Magnetic moments of AgFeNbO4 (P4122)

The starting structure is that of LiZnNbO4 (P4122), with Zn replaced by Fe, and Li replaced by Ag.

VASP relaxed the atoms and the lattice in PBE+U, with PBE PAW potentials (O, Fe_pv, Nb_pv, Ag), a 520 eV cutoff, Gaussian smearing of 0.05 eV, U = 5.3 eV on Fe d and 4×4×3 k-points along the computed cell's own vectors. r2SCAN was run once at that geometry, with no U, from the same starting spins. The spins are collinear and spin–orbit coupling is left out, so no moment has an orbital part. An atom's moment is the part within a sphere round it, so the atoms' moments needn't add up to the cell's. In a test, such moments on V to Ni lay typically 0.2 to 0.4 μB from measured ordered moments. In a test, a search of spin orders like the one below ended with antiparallel spins for three in four known antiferromagnets, and with parallel ones for seven in eight ferromagnets.

Computing times, on virtual CPUs of a shared Intel Xeon server
Method | k-points | Work | Runs | Total CPU time
PBE+U (VASP) | 4×4×3 | 1 cell of 28 atoms, relaxed | 6 | 6.8 h
r2SCAN (VASP) | 4×4×3 | 1 cell of 28 atoms, fixed geometry | 1 | 86 min
A total includes any relaxation, mostly from another method's geometry, and further runs for band edges, spin states, other properties or references, whose cells and meshes can differ.

The PBE+U formation energy is against the pure elements, each relaxed by the same method but with no U on Fe. It includes the fitted corrections of Wang et al. (2021) that the Materials Project uses: −0.687 eV for each O and −2.256 eV for each Fe. In a test on known compounds, such values lay typically 0.05 eV per atom from measured enthalpies, and over 0.18 in one case of ten. It doesn't show whether the crystal is stable against other compounds.

Property | Method and value
Net spin moment of the 28-atom cell | PBE+U gives 0.00 μB, r2SCAN gives 0.00 μB
Formation energy | PBE+U gives −1.970 eV/atom
Volume | PBE+U gives 13.25 Å³ per atom

In PBE+U the state given has antiparallel spins that cancel, and a gap at the computed k-points. Its spins started with sizes of 5 μB on Fe. The crystal was first relaxed from a start with parallel spins, and two other patterns of signs were then tried at that geometry. The lower lay 3 meV per atom of Fe below the first state, so it was relaxed in its turn and is the one given. The first had parallel spins, with a net moment of 16.00 μB for this cell. So small a difference leaves the true order open. The relaxation kept the symmetry of the atoms and their starting spins. Any distortions of under 0.02 Å were then averaged out.

The crystal is tetragonal (P4122). Its 28-atom cell in fractional coordinates:
a, b, c = 6.591, 6.591, 8.543 Å; α, β, γ = 90°, 90°, 90°
O 0.2994 0.9778 0.9495
O 0.0222 0.2994 0.1995
O 0.9778 0.7006 0.6995
O 0.2994 0.0222 0.5505
O 0.7006 0.9778 0.0505
O 0.7006 0.0222 0.4495
O 0.9778 0.2994 0.8005
O 0.0222 0.7006 0.3005
O 0.2846 0.5278 0.0159
O 0.4722 0.2846 0.2659
O 0.5278 0.7154 0.7659
O 0.2846 0.4722 0.4841
O 0.7154 0.5278 0.9841
O 0.7154 0.4722 0.5159
O 0.5278 0.2846 0.7341
O 0.4722 0.7154 0.2341
Fe 0.2736 0.2736 0.875
Fe 0.7264 0.2736 0.125
Fe 0.2736 0.7264 0.625
Fe 0.7264 0.7264 0.375
Nb 0.5 0.222 0.5
Nb 0.778 0.5 0.75
Nb 0.222 0.5 0.25
Nb 0.5 0.778 0
Ag 0 0.1966 0.5
Ag 0.8034 0 0.75
Ag 0.1966 0 0.25
Ag 0 0.8034 0

Spin moments in μB, in the same order of atoms:
PBE+U: 0.01 −0.01 −0.01 −0.01 −0.01 0.01 0.01 0.01 0.01 −0.01 −0.01 −0.01 −0.01 0.01 0.01 0.01 3.73 −3.73 −3.73 3.73 0.00 0.00 0.00 0.00 0.00 0.00 0.00 0.00
r2SCAN: 0.03 −0.03 −0.03 −0.03 −0.03 0.03 0.03 0.03 0.04 −0.04 −0.04 −0.04 −0.04 0.04 0.04 0.04 3.62 −3.62 −3.62 3.62 0.00 0.00 0.00 0.00 0.00 0.00 0.00 0.00